Computed properties of Y2ScGaAl2N6 (C2)

This crystal was derived from YScAlN3 (Imm2; itself made from ScN by substitution) by replacing 50% of the Sc by Ga in an ordered pattern.

Method
PBEsol: plane-wave DFT (VASP), gave the structure
PBEsol0: hybrid DFT (VASP), at the PBEsol geometry
PET-OMat-S: machine-learned potential, relaxed for itself

Computing times, on virtual CPUs of a shared server
Method | k-points | One run
PBEsol (VASP) | 6×6×5 | 5.5 min on 1 CPU
r2SCAN (VASP) | 6×6×5 | 3.2 min on 4 CPUs
PBEsol0 (VASP) | 3×3×3 | 9 min on 8 CPUs
PET-OMat-S | n/a | under 1 s on 1 CPU
One run is the wall time to compute the 12-atom cell from scratch, at fixed geometry with those k-points, plus any analysis of its bands, orbitals and charges, which differs between methods.

A machine-learned potential finds that this structure, once disturbed, distorts and gains at least 46 meV per atom. The PBEsol0 k-mesh misses a band edge, which was reached by a step of 0.51 eV along the PBEsol bands.

Properties
Property | Method and value
Band gap (eV) | PBEsol gives 0.99, PBEsol0 gives 2.86
Formation energy (eV/atom) | PBEsol gives −1.272, PET-OMat-S gives −1.160
Volume per atom (Å³) | PBEsol gives 11.17, PET-OMat-S gives 11.47
Harmonic-mean electron mass (m_e) | PBEsol gives 0.363
Harmonic-mean hole mass (m_e) | PBEsol gives 0.41

In PBEsol the gap is indirect; the valence edge is mainly N p; the conduction edge is mainly Y d and Sc d.

Stability
At 0 K, PET-OMat-S finds it unstable, with imaginary vibration at the zone centre (down to 214i cm⁻¹).

Structure
The crystal is monoclinic, C2 (No. 5), with a = 5.548 Å, b = 9.393 Å, c = 5.550 Å, β = 112.0°. Its sites are N 4c (0.250, 0.812, 0.248), 4c (0.254, 0.180, 0.252), 4c (0.247, 0.015, 0.747); Al 2a (0, 0.670, 0), 2b (0, 0.165, 1/2); Ga 2b (0, 0.821, 1/2); Sc 2a (0, 0.334, 0); Y 2a (0, 0.999, 0), 2b (0, 0.496, 1/2). Y has 6 N at 2.30 to 2.34 Å; Sc has 6 N at 2.13 to 2.31 Å; Al has 6 N at 2.04 to 2.31 Å.